Computed properties of Cu8AgAu (P2/m)

Cu8AgAu was built from Pt4Ag (R-3m) by replacing 50% of the Ag by Au in an ordered pattern, then replacing Pt by Cu.

How was it computed?
Our DFT code relaxed the cell in r2SCAN, with our DFT code's soft PAW datasets, plane waves to 500 eV, Gaussian smearing of 0.1 eV. A copy was also relaxed with the machine-learned potential SevenNet-0.

Computing times, on virtual CPUs of a shared AMD EPYC server
Method | k-points | One run
r2SCAN (our DFT code) | 12×7×3 | 92 s on 1 CPU
r2SCAN (GPAW) | 12×7×3 | not given
MGGAC (VASP) | 12×7×3 | not given
HSE06 (our DFT code) | 11×7×3 | 45 s on 8 CPUs
SevenNet-0 | n/a | under 1 s on 1 CPU
One run is the wall time to compute the 10-atom cell from scratch, at fixed geometry with those k-points, plus any analysis of its bands, orbitals and charges, which differs between methods.

The density of states is a broadened average over interpolated bands, and can be 20% or more from the value at the Fermi level itself.

What does the calculation predict?
Formation energy (eV/atom): r2SCAN gives 0.078, SevenNet-0 gives 0.062
Volume per atom (Å³): r2SCAN gives 12.89, SevenNet-0 gives 13.30
Bulk modulus (GPa): SevenNet-0 gives 140
Density of states at E_F (states/eV per atom): r2SCAN gives 0.27

It has no band gap in r2SCAN. It has none in HSE06 either.

What is known of its stability?
At 0 K, SevenNet-0 finds no imaginary vibration in a supercell of 80 atoms. In r2SCAN it is unstable against its elements.

Where are the atoms?
The crystal is monoclinic (P2/m). Its primitive cell in JSON:
{"lattice_angstrom": [[2.663, 0.0, 0.0], [0.0, -4.62, 0.0072], [0.0, 1.5572, -10.4815]], "species": ["Au", "Ag", "Cu", "Cu", "Cu", "Cu", "Cu", "Cu", "Cu", "Cu"], "fractional": [[0.0, 0.0, 0.0], [0.5, 0.5, 0.0], [0.0, 0.8017, 0.4045], [0.5, 0.301, 0.406], [0.0, 0.1983, 0.5955], [0.5, 0.699, 0.594], [0.5, 0.0947, 0.7837], [0.0, 0.5959, 0.7821], [0.5, 0.9053, 0.2163], [0.0, 0.4041, 0.2179]]}